Relaxed structures: WMoSTe3

One point defect at a time was put into strained WMoSTe3: S vacancy; Te vacancy (site 1 of 3); S-on-Te antisite (site 1 of 3). The perfect cell has 24 atoms. Its lattice was held, and the atoms relaxed.

WMoSTe3 (P3m1), under +2.4% of biaxial strain in the (0001) plane (on the ordered crystal's own axes), relaxed in rev-vdW-DF2 (VASP):
{"group": "P3m1", "cell": {"a": 3.523, "c": 13.441}, "sites": [["Mo", "1c", "2/3", "1/3", 0.7682], ["S", "1b", "1/3", "2/3", 0.8737], ["Te", "1b", "1/3", "2/3", 0.6307], ["Te", "1c", "2/3", "1/3", 0.1064], ["Te", "1c", "2/3", "1/3", 0.3784], ["W", "1b", "1/3", "2/3", 0.2426]]}

A neutral S vacancy in WMoSTe3 (P3m1), under +2.4% of biaxial strain in the (0001) plane (on the ordered crystal's own axes), 24-atom cell, spin-polarized, relaxed in rev-vdW-DF2 (VASP):
{"group": "P3m1", "cell": {"a": 7.045, "c": 13.441}, "sites": [["Mo", "1b", "1/3", "2/3", 0.7658], ["Mo", "3d", 0.3448, 0.1724, 0.7689], ["S", "3d", 0.0029, 0.5015, 0.871], ["Te", "1a", 0, 0, 0.6423], ["Te", "1b", "1/3", "2/3", 0.1066], ["Te", "1b", "1/3", "2/3", 0.3782], ["Te", "3d", 0.3329, 0.1665, 0.3788], ["Te", "3d", 0.3332, 0.1666, 0.1067], ["Te", "3d", 0.502, 0.004, 0.6286], ["W", "1a", 0, 0, 0.2428], ["W", "3d", 0.5001, 0.0003, 0.2428]]}

A neutral Te vacancy (site 1 of 3) in WMoSTe3 (P3m1), under +2.4% of biaxial strain in the (0001) plane (on the ordered crystal's own axes), 24-atom cell, relaxed in rev-vdW-DF2 (VASP):
{"group": "P3m1", "cell": {"a": 7.045, "c": 13.441}, "sites": [["Mo", "1a", 0, 0, 0.7678], ["Mo", "3d", 0.5002, 0.0004, 0.7666], ["S", "1c", "2/3", "1/3", 0.8726], ["S", "3d", 0.1672, 0.3343, 0.8725], ["Te", "1a", 0, 0, 0.092], ["Te", "1c", "2/3", "1/3", 0.6286], ["Te", "3d", 0.0011, 0.5006, 0.3777], ["Te", "3d", 0.0089, 0.5045, 0.1146], ["Te", "3d", 0.1659, 0.3318, 0.6294], ["W", "1c", "2/3", "1/3", 0.245], ["W", "3d", 0.1462, 0.2923, 0.2445]]}

A neutral S-on-Te antisite (site 1 of 3) in WMoSTe3 (P3m1), under +2.4% of biaxial strain in the (0001) plane (on the ordered crystal's own axes), 24-atom cell, relaxed in rev-vdW-DF2 (VASP):
{"group": "P3m1", "cell": {"a": 7.045, "c": 13.441}, "sites": [["Mo", "1a", 0, 0, 0.7683], ["Mo", "3d", 0, 0.5, 0.7671], ["S", "1a", 0, 0, 0.3546], ["S", "1c", "2/3", "1/3", 0.8733], ["S", "3d", 0.1671, 0.3341, 0.8734], ["Te", "1a", 0, 0, 0.1023], ["Te", "1c", "2/3", "1/3", 0.6297], ["Te", "3d", 0.0011, 0.5006, 0.3807], ["Te", "3d", 0.002, 0.501, 0.1116], ["Te", "3d", 0.1658, 0.3316, 0.6298], ["W", "1c", "2/3", "1/3", 0.246], ["W", "3d", 0.1595, 0.319, 0.2461]]}
